Monoclinic Re4S2Te3Se3 from first principles

This crystal was built from Mo2STe3 (Pmn21; itself made from MoTe2 by substitution) by replacing 50% of the Te by Se in an ordered pattern, then replacing Mo by Re.

Method
r2SCAN+rVV10: meta-GGA DFT (our DFT code), gave the structure
rVV10: plane-wave DFT (our DFT code), relaxed for itself
LDA: plane-wave DFT (GPAW), at the r2SCAN+rVV10 geometry

Computing times, on virtual CPUs of a shared AMD EPYC server
Method | k-points | One run
r2SCAN+rVV10 (our DFT code) | 9×5×2 | 2.9 min on 1 CPU
rVV10 (our DFT code) | 9×5×2 | 2.1 min on 1 CPU
LDA (GPAW) | 9×5×2 | not given
r2SCAN-L (VASP) | 9×5×2 | not given
r2SCAN (VASP) | 9×5×2 | not given
One run is the wall time to compute the 12-atom cell from scratch, at fixed geometry with those k-points, plus any analysis of its bands, orbitals and charges, which differs between methods.

A machine-learned potential finds that this structure, once disturbed, distorts and gains at least 15 meV per atom. The formation energy's elemental references include the S8 molecule. The density of states is a broadened average over interpolated bands, and can be 20% or more from the value at the Fermi level itself.

Structure
The crystal is monoclinic (Pm). Its primitive cell in fractional coordinates:
a, b, c = 3.187, 6.043, 13.38 Å; α, β, γ = 90.28°, 90°, 90°
S 0 0.4169 0.3833
S 0.5 0.5891 0.8736
Re 0 0.1338 0.2623
Re 0.5 0.8693 0.7522
Re 0.5 0.5267 0.2639
Re 0 0.4717 0.7521
Te 0 0.1065 0.628
Te 0.5 0.8896 0.1398
Te 0 0.398 0.1052
Se 0.5 0.8999 0.3676
Se 0 0.1047 0.8567
Se 0.5 0.5936 0.6154

Stability
At 0 K, rVV10 finds no imaginary vibration at the zone centre.

Properties
Property | Method and value
Formation energy (eV/atom) | r2SCAN+rVV10 gives −0.188, rVV10 gives −0.089
Volume per atom (Å³) | r2SCAN+rVV10 gives 21.47, rVV10 gives 22.27
Bulk modulus (GPa) | r2SCAN+rVV10 gives 50, rVV10 gives 50
Density of states within 0.4 eV of E_F (states/eV per atom) | r2SCAN+rVV10 gives 0.28, rVV10 gives 0.35, LDA gives 0.33

It has no band gap in r2SCAN+rVV10, and the states at the Fermi level are mainly Re d.